Relaxed structures: Pb2SnS3

In Pb2SnS3, a fraction x of the Pb atoms was replaced by Cd. Every composition used one cell of 12 atoms with 4 of these sites, and the atoms and the lattice relaxed.

Pb2SnS3 (Pmmn), relaxed in PBEsol (our DFT code):
{"group": "Pmmn", "origin": 2, "cell": {"a": 4.138, "b": 12.418, "c": 5.854}, "sites": [["Pb", "4e", 0.25, 0.5823, 0.2496], ["S", "2a", 0.25, 0.25, 0.7639], ["S", "4e", 0.25, 0.5885, 0.7511], ["Sn", "2a", 0.25, 0.25, 0.2439]]}

Pb2SnS3 (Pmmn), relaxed in rev-vdW-DF2 (CP2K):
{"group": "Pmmn", "origin": 2, "cell": {"a": 4.228, "b": 12.681, "c": 5.986}, "sites": [["Pb", "4e", 0.25, 0.5825, 0.2495], ["S", "2a", 0.25, 0.25, 0.7715], ["S", "4e", 0.25, 0.5869, 0.7512], ["Sn", "2a", 0.25, 0.25, 0.241]]}

CdPb3Sn2S6 (Pm), relaxed in PBEsol (our DFT code):
{"group": "Pm", "cell": {"a": 5.829, "b": 4.062, "c": 12.245, "beta": 90.26}, "sites": [["Cd", "1b", 0.7344, 0.5, 0.1691], ["Pb", "1a", 0.2491, 0, 0.6692], ["Pb", "1a", 0.2498, 0, 0.328], ["Pb", "1b", 0.7519, 0.5, 0.8402], ["S", "1a", 0.7504, 0, 0.6601], ["S", "1a", 0.7571, 0, 0.3147], ["S", "1a", 0.7742, 0, 0.0178], ["S", "1b", 0.2196, 0.5, 0.4983], ["S", "1b", 0.2444, 0.5, 0.8384], ["S", "1b", 0.2636, 0.5, 0.1607], ["Sn", "1a", 0.2463, 0, 0.007], ["Sn", "1b", 0.7593, 0.5, 0.4964]]}

CdPb3Sn2S6 (Pm), relaxed in HSE06 (our DFT code):
{"group": "Pm", "cell": {"a": 6.13, "b": 4.062, "c": 12.505, "beta": 96.53}, "sites": [["Cd", "1b", 0.2826, 0.5, 0.1856], ["Pb", "1a", 0.7625, 0, 0.6581], ["Pb", "1a", 0.8123, 0, 0.3207], ["Pb", "1b", 0.2219, 0.5, 0.8701], ["S", "1a", 0.1265, 0, 0.0246], ["S", "1a", 0.222, 0, 0.6759], ["S", "1a", 0.259, 0, 0.3142], ["S", "1b", 0.687, 0.5, 0.1352], ["S", "1b", 0.7888, 0.5, 0.8106], ["S", "1b", 0.862, 0.5, 0.4789], ["Sn", "1a", 0.7063, 0, 0.9936], ["Sn", "1b", 0.2692, 0.5, 0.5324]]}

CdPbSnS3 (Pmn21), relaxed in r2SCAN (our DFT code):
{"group": "Pmn2_1", "cell": {"a": 3.967, "b": 6.079, "c": 12.055}, "sites": [["Cd", "2a", 0, 0.2366, 0.669], ["Pb", "2a", 0, 0.2633, 0.3402], ["S", "2a", 0, 0.6763, 0.6592], ["S", "2a", 0, 0.8243, 0.3125], ["S", "2a", 0, 0.854, 0.02], ["Sn", "2a", 0, 0.273, 0.9991]]}

CdPbSnS3 (Pmn21), relaxed in HSE06 (our DFT code):
{"group": "Pmn2_1", "cell": {"a": 3.967, "b": 6.089, "c": 12.043}, "sites": [["Cd", "2a", 0, 0.2402, 0.6694], ["Pb", "2a", 0, 0.2599, 0.3402], ["S", "2a", 0, 0.6762, 0.6591], ["S", "2a", 0, 0.8246, 0.3119], ["S", "2a", 0, 0.8546, 0.0197], ["Sn", "2a", 0, 0.2724, 0.9997]]}

CdPbSnS3 (Pmn21), relaxed in rev-vdW-DF2 (CP2K):
{"group": "Pmn2_1", "cell": {"a": 4.068, "b": 5.968, "c": 12.295}, "sites": [["Cd", "2a", 0, 0.2523, 0.669], ["Pb", "2a", 0, 0.2514, 0.3347], ["S", "2a", 0, 0.7146, 0.6615], ["S", "2a", 0, 0.7787, 0.3143], ["S", "2a", 0, 0.8028, 0.0184], ["Sn", "2a", 0, 0.2513, 0.002]]}

Cd3PbSn2S6 (Pm), unstable to distortion according to a learned potential, relaxed in PBEsol (our DFT code):
{"group": "Pm", "cell": {"a": 5.751, "b": 3.919, "c": 11.748, "beta": 93.14}, "sites": [["Cd", "1a", 0.7633, 0, 0.3318], ["Cd", "1a", 0.7726, 0, 0.6599], ["Cd", "1b", 0.2467, 0.5, 0.1742], ["Pb", "1b", 0.2828, 0.5, 0.8412], ["S", "1a", 0.1707, 0, 0.0272], ["S", "1a", 0.2312, 0, 0.327], ["S", "1a", 0.2803, 0, 0.667], ["S", "1b", 0.7092, 0.5, 0.1716], ["S", "1b", 0.744, 0.5, 0.4924], ["S", "1b", 0.8064, 0.5, 0.8099], ["Sn", "1a", 0.7313, 0, 0.0001], ["Sn", "1b", 0.2616, 0.5, 0.4976]]}

Cd3PbSn2S6 (Pm), unstable to distortion according to a learned potential, relaxed in r2SCAN (our DFT code):
{"group": "Pm", "cell": {"a": 5.984, "b": 3.938, "c": 11.873, "beta": 92.76}, "sites": [["Cd", "1a", 0.7517, 0, 0.663], ["Cd", "1a", 0.7791, 0, 0.334], ["Cd", "1b", 0.2555, 0.5, 0.1746], ["Pb", "1b", 0.2838, 0.5, 0.8409], ["S", "1a", 0.1576, 0, 0.0293], ["S", "1a", 0.2174, 0, 0.3267], ["S", "1a", 0.305, 0, 0.6697], ["S", "1b", 0.6989, 0.5, 0.17], ["S", "1b", 0.7124, 0.5, 0.4866], ["S", "1b", 0.8325, 0.5, 0.8033], ["Sn", "1a", 0.7385, 0, 0.004], ["Sn", "1b", 0.2674, 0.5, 0.4979]]}

Cd3PbSn2S6 (Pm), unstable to distortion according to a learned potential, relaxed in HSE06 (our DFT code):
{"group": "Pm", "cell": {"a": 6.07, "b": 3.932, "c": 11.841, "beta": 92.48}, "sites": [["Cd", "1a", 0.745, 0, 0.6667], ["Cd", "1a", 0.7849, 0, 0.3359], ["Cd", "1b", 0.2599, 0.5, 0.1738], ["Pb", "1b", 0.2841, 0.5, 0.8416], ["S", "1a", 0.1522, 0, 0.0294], ["S", "1a", 0.21, 0, 0.3257], ["S", "1a", 0.316, 0, 0.6712], ["S", "1b", 0.6932, 0.5, 0.1683], ["S", "1b", 0.703, 0.5, 0.4835], ["S", "1b", 0.8441, 0.5, 0.8011], ["Sn", "1a", 0.7388, 0, 0.005], ["Sn", "1b", 0.2688, 0.5, 0.4979]]}

Cd2SnS3 (Immm), relaxed in PBEsol (our DFT code):
{"group": "Immm", "cell": {"a": 3.892, "b": 5.579, "c": 11.584}, "sites": [["Cd", "4j", 0, 0.5, 0.334], ["S", "2a", 0, 0, 0], ["S", "4i", 0, 0, 0.3239], ["Sn", "2d", 0, 0.5, 0]]}

Cd2SnS3 (Immm), relaxed in HSE06 (our DFT code):
{"group": "Immm", "cell": {"a": 3.931, "b": 5.653, "c": 11.734}, "sites": [["Cd", "4j", 0, 0.5, 0.3332], ["S", "2a", 0, 0, 0], ["S", "4i", 0, 0, 0.3228], ["Sn", "2d", 0, 0.5, 0]]}

Cd2SnS3 (Immm), relaxed in rev-vdW-DF2 (CP2K):
{"group": "Immm", "cell": {"a": 3.976, "b": 5.704, "c": 11.861}, "sites": [["Cd", "4j", 0, 0.5, 0.3337], ["S", "2a", 0, 0, 0], ["S", "4i", 0, 0, 0.3224], ["Sn", "2d", 0, 0.5, 0]]}
